Relaxed structures: Mg2SnO4

In Mg2SnO4, every Sn atom was replaced by Si, Ge, Hf or Pb. Each began in the structure of Mg2SnO4, and the atoms and the lattice relaxed within its symmetry.

Mg2SnO4 (C2/m), relaxed in TPSS (VASP):
{"group": "C2/m", "cell": {"a": 10.873, "b": 3.179, "c": 5.173, "beta": 114.99}, "sites": [["Mg", "4i", 0.1944, 0.5, 0.666], ["O", "4i", 0.124, 0.5, 0.9641], ["O", "4i", 0.1316, 0, 0.4186], ["Sn", "2a", 0, 0, 0]]}

Mg2SnO4 (C2/m), relaxed in LDA (SIESTA):
{"group": "C2/m", "cell": {"a": 10.722, "b": 3.144, "c": 5.14, "beta": 115.51}, "sites": [["Mg", "4i", 0.1979, 0.5, 0.6742], ["O", "4i", 0.1297, 0, 0.423], ["O", "4i", 0.132, 0.5, 0.9822], ["Sn", "2a", 0, 0, 0]]}

Mg2SiO4 (C2/m), unstable to distortion according to a learned potential, relaxed in r2SCAN (VASP):
{"group": "C2/m", "cell": {"a": 10.075, "b": 2.851, "c": 5.065, "beta": 119.32}, "sites": [["Mg", "4i", 0.1942, 0.5, 0.6789], ["O", "4i", 0.1111, 0, 0.3813], ["O", "4i", 0.1227, 0.5, 0.9863], ["Si", "2a", 0, 0, 0]]}

Mg2SiO4 (C2/m), unstable to distortion according to a learned potential, relaxed in PBEsol (VASP):
{"group": "C2/m", "cell": {"a": 10.07, "b": 2.859, "c": 5.093, "beta": 119.23}, "sites": [["Mg", "4i", 0.193, 0.5, 0.6778], ["O", "4i", 0.1105, 0, 0.3809], ["O", "4i", 0.1234, 0.5, 0.9877], ["Si", "2a", 0, 0, 0]]}

Mg2SiO4 (C2/m), unstable to distortion according to a learned potential, relaxed in TPSS (VASP):
{"group": "C2/m", "cell": {"a": 10.117, "b": 2.869, "c": 5.109, "beta": 119.27}, "sites": [["Mg", "4i", 0.1927, 0.5, 0.6775], ["O", "4i", 0.1104, 0, 0.3804], ["O", "4i", 0.123, 0.5, 0.9874], ["Si", "2a", 0, 0, 0]]}

Mg2SiO4 (C2/m), unstable to distortion according to a learned potential, relaxed in LDA (SIESTA):
{"group": "C2/m", "cell": {"a": 9.903, "b": 2.837, "c": 5.094, "beta": 119.2}, "sites": [["Mg", "4i", 0.1916, 0.5, 0.677], ["O", "4i", 0.1075, 0, 0.379], ["O", "4i", 0.1264, 0.5, 0.9946], ["Si", "2a", 0, 0, 0]]}

Mg2GeO4 (C2/m), relaxed in PBEsol (VASP):
{"group": "C2/m", "cell": {"a": 10.369, "b": 2.975, "c": 5.13, "beta": 118.46}, "sites": [["Ge", "2a", 0, 0, 0], ["Mg", "4i", 0.1958, 0.5, 0.6784], ["O", "4i", 0.1184, 0, 0.3975], ["O", "4i", 0.1266, 0.5, 0.9834]]}

Mg2GeO4 (C2/m), relaxed in TPSS (VASP):
{"group": "C2/m", "cell": {"a": 10.434, "b": 2.995, "c": 5.159, "beta": 118.15}, "sites": [["Ge", "2a", 0, 0, 0], ["Mg", "4i", 0.1957, 0.5, 0.6777], ["O", "4i", 0.1195, 0, 0.4001], ["O", "4i", 0.1264, 0.5, 0.9825]]}

Mg2GeO4 (C2/m), relaxed in LDA (SIESTA):
{"group": "C2/m", "cell": {"a": 10.251, "b": 2.966, "c": 5.128, "beta": 118.35}, "sites": [["Ge", "2a", 0, 0, 0], ["Mg", "4i", 0.1954, 0.5, 0.6783], ["O", "4i", 0.1171, 0, 0.3982], ["O", "4i", 0.1303, 0.5, 0.9906]]}

Mg2HfO4 (C2/m), relaxed in r2SCAN (VASP):
{"group": "C2/m", "cell": {"a": 10.947, "b": 3.29, "c": 5.117, "beta": 106.41}, "sites": [["Hf", "2a", 0, 0, 0], ["Mg", "4i", 0.146, 0.5, 0.5218], ["O", "4i", 0.0518, 0.5, 0.7941], ["O", "4i", 0.163, 0, 0.3203]]}

Mg2HfO4 (C2/m), relaxed in PBEsol (VASP):
{"group": "C2/m", "cell": {"a": 10.998, "b": 3.286, "c": 5.116, "beta": 106.56}, "sites": [["Hf", "2a", 0, 0, 0], ["Mg", "4i", 0.1458, 0.5, 0.5221], ["O", "4i", 0.0513, 0.5, 0.7944], ["O", "4i", 0.1632, 0, 0.3187]]}

Mg2HfO4 (C2/m), relaxed in TPSS (VASP):
{"group": "C2/m", "cell": {"a": 11.053, "b": 3.31, "c": 5.149, "beta": 106.54}, "sites": [["Hf", "2a", 0, 0, 0], ["Mg", "4i", 0.1458, 0.5, 0.5221], ["O", "4i", 0.0519, 0.5, 0.7948], ["O", "4i", 0.163, 0, 0.3202]]}

Mg2HfO4 (C2/m), relaxed in LDA (SIESTA):
{"group": "C2/m", "cell": {"a": 10.958, "b": 3.268, "c": 5.102, "beta": 106.82}, "sites": [["Hf", "2a", 0, 0, 0], ["Mg", "4i", 0.1449, 0.5, 0.522], ["O", "4i", 0.0489, 0.5, 0.7919], ["O", "4i", 0.1642, 0, 0.316]]}

Mg2PbO4 (C2/m), relaxed in PBEsol (VASP):
{"group": "C2/m", "cell": {"a": 11.125, "b": 3.261, "c": 5.165, "beta": 114.85}, "sites": [["Mg", "4i", 0.1999, 0.5, 0.6731], ["O", "4i", 0.1332, 0.5, 0.9744], ["O", "4i", 0.1367, 0, 0.4342], ["Pb", "2a", 0, 0, 0]]}

Mg2PbO4 (C2/m), relaxed in TPSS (VASP):
{"group": "C2/m", "cell": {"a": 11.192, "b": 3.279, "c": 5.191, "beta": 114.44}, "sites": [["Mg", "4i", 0.1997, 0.5, 0.6718], ["O", "4i", 0.1326, 0.5, 0.9731], ["O", "4i", 0.1375, 0, 0.436], ["Pb", "2a", 0, 0, 0]]}

Mg2PbO4 (C2/m), relaxed in LDA (SIESTA):
{"group": "C2/m", "cell": {"a": 11.062, "b": 3.236, "c": 5.138, "beta": 114.99}, "sites": [["Mg", "4i", 0.2035, 0.5, 0.681], ["O", "4i", 0.1355, 0, 0.4394], ["O", "4i", 0.1408, 0.5, 0.992], ["Pb", "2a", 0, 0, 0]]}

Mg2GeO4 (C2/m), held on the lattice of Mg2SnO4, relaxed in r2SCAN (VASP) (doubtful: a control may not isolate what it is meant to, or may not be quite as described):
{"group": "C2/m", "cell": {"a": 10.81, "b": 3.169, "c": 5.133, "beta": 114.61}, "sites": [["Ge", "2a", 0, 0, 0], ["Mg", "4i", 0.1426, 0.5, 0.5424], ["O", "4i", 0.056, 0.5, 0.8184], ["O", "4i", 0.1555, 0, 0.3208]]}

Mg2GeO4 (C2/m), held on the lattice of Mg2SnO4, relaxed in PBEsol (VASP) (doubtful: a control may not isolate what it is meant to, or may not be quite as described):
{"group": "C2/m", "cell": {"a": 10.815, "b": 3.168, "c": 5.154, "beta": 115.05}, "sites": [["Ge", "2a", 0, 0, 0], ["Mg", "4i", 0.1424, 0.5, 0.5441], ["O", "4i", 0.0568, 0.5, 0.8199], ["O", "4i", 0.1556, 0, 0.3225]]}

Mg2GeO4 (C2/m), held on the lattice of Mg2SnO4, relaxed in TPSS (VASP) (doubtful: a control may not isolate what it is meant to, or may not be quite as described):
{"group": "C2/m", "cell": {"a": 10.874, "b": 3.18, "c": 5.173, "beta": 114.99}, "sites": [["Ge", "2a", 0, 0, 0], ["Mg", "4i", 0.1423, 0.5, 0.5439], ["O", "4i", 0.0567, 0.5, 0.8194], ["O", "4i", 0.1566, 0, 0.3258]]}

Mg2GeO4 (C2/m), held on the lattice of Mg2SnO4, relaxed in LDA (SIESTA) (doubtful: a control may not isolate what it is meant to, or may not be quite as described):
{"group": "C2/m", "cell": {"a": 10.721, "b": 3.144, "c": 5.14, "beta": 115.51}, "sites": [["Ge", "2a", 0, 0, 0], ["Mg", "4i", 0.1425, 0.5, 0.5484], ["O", "4i", 0.058, 0.5, 0.8228], ["O", "4i", 0.1559, 0, 0.3279]]}
